Relaxed structures: InBSb2

In InBSb2, every Sb atom was replaced by P, As or Bi. Each began in the structure of InBSb2, and the atoms and the lattice relaxed within its symmetry.

InBAs2 (R3m), relaxed in PBE (VASP):
{"group": "R3m", "cell": {"a": 3.863, "c": 19.791}, "sites": [["As", "3a", 0, 0, 0.5124], ["As", "3a", 0, 0, 0.9816], ["B", "3a", 0, 0, 0.8776], ["In", "3a", 0, 0, 0.3784]]}

InBBi2 (R3m), unstable to distortion according to a learned potential, relaxed in PBE (VASP):
{"group": "R3m", "cell": {"a": 3.683, "c": 28.619}, "sites": [["B", "3a", 0, 0, 0.8796], ["Bi", "3a", 0, 0, 0.5116], ["Bi", "3a", 0, 0, 0.9619], ["In", "3a", 0, 0, 0.3969]]}

InBBi2 (R3m), held on the lattice of InBSb2, relaxed in PBE (VASP):
{"group": "R3m", "cell": {"a": 4.154, "c": 21.509}, "sites": [["B", "3a", 0, 0, 0.1258], ["Bi", "3a", 0, 0, 0.0183], ["Bi", "3a", 0, 0, 0.4875], ["In", "3a", 0, 0, 0.6185]]}
